Mo6GaBi (Pm-3)

Mo6GaBi was derived from Mo6GaSb (Pm-3; itself made from Mo3Si by substitution) by replacing Sb by Bi.

PBE: plane-wave DFT (Quantum ESPRESSO), gave the structure
PET-OMAD-S: machine-learned potential, relaxed for itself

Computing times, on virtual CPUs of a shared server
Method | k-points | One run
PBE (Quantum ESPRESSO) | 7×7×7 | 2.4 min on 2 CPUs
r2SCAN (VASP) | 7×7×7 | not given
PET-OMAD-S | n/a | under 1 s on 1 CPU
One run is the wall time to compute the 8-atom cell from scratch, at fixed geometry with those k-points, plus any analysis of its bands, orbitals and charges, which differs between methods.

The density of states is a broadened average over interpolated bands, and can be 20% or more from the value at the Fermi level itself.

Formation energy (eV/atom): PBE gives 0.186, PET-OMAD-S gives 0.130
Volume per atom (Å³): PBE gives 16.43, PET-OMAD-S gives 15.90
Bulk modulus (GPa): PET-OMAD-S gives 223
Density of states at E_F (states/eV per atom): PBE gives 0.54

It has no band gap in PBE, and the states at the Fermi level are mainly Mo d.

At 0 K, PET-OMAD-S finds no imaginary vibration in a supercell of 64 atoms. In PBE it is unstable against its elements.

The crystal is cubic, Pm-3 (No. 200), with a = 5.085 Å. Its sites are Ga 1b (1/2, 1/2, 1/2); Mo 6g (0, 0.260, 1/2); Bi 1a (0, 0, 0).